Tetragonal Tl2BrI from first principles

Tl2BrI was built from Cs2BrI (P4/mmm; itself made from TlBr by substitution) by replacing Cs by Tl.

The geometry is from PBE (VASP, 450 eV cutoff) under symmetry constraints. Single-point runs followed with the hybrid HSE06@PBE (GPAW). Values from the machine-learned potential PET-MAD-S 1.6 follow a separate relaxation.

Computing times, on virtual CPUs of a shared server
Method | k-points | One run
PBE (VASP) | 6×6×3 | not given
HSE06@PBE (GPAW) | 3×3×2 | 20 s on 2 CPUs
PET-MAD-S 1.6 | n/a | under 1 s on 1 CPU
One run is the wall time to compute the 4-atom cell from scratch, at fixed geometry with those k-points, plus any analysis of its bands, orbitals and charges, which differs between methods.

A machine-learned potential finds that this structure, once disturbed, distorts and gains at least 27 meV per atom. Spin-orbit coupling is left out of the properties listed below, though the crystal holds I and Tl. The formation energy's elemental references include the Br2 molecule and the I2 molecule.

data_Tl2BrI
_symmetry_space_group_name_H-M 'P4/mmm'
_symmetry_Int_Tables_number 123
_cell_length_a 4.175
_cell_length_b 4.175
_cell_length_c 8.32
_cell_angle_alpha 90
_cell_angle_beta 90
_cell_angle_gamma 90
loop_
_atom_site_label
_atom_site_fract_x
_atom_site_fract_y
_atom_site_fract_z
Br1 0.5 0.5 0
I1 0.5 0.5 0.5
Tl1 0 0 0.2374

At 0 K, PBE finds a vibration that is very soft or unstable.

Band gap (eV): PBE gives 1.98, HSE06@PBE gives 2.55
Formation energy (eV/atom): PBE gives −0.809, PET-MAD-S 1.6 gives −0.977
Volume per atom (Å³): PBE gives 36.26, PET-MAD-S 1.6 gives 35.41
Bulk modulus (GPa): PBE gives 18, PET-MAD-S 1.6 gives 20
Mean electronic permittivity: PBE gives 6.23
Shear modulus (GPa): PBE gives 5, PET-MAD-S 1.6 gives 13
Highest TO phonon at Γ (cm⁻¹): PBE gives 85, PET-MAD-S 1.6 gives 90

In PBE the gap is direct; the valence edge is mainly I p; the conduction edge is mainly Tl p.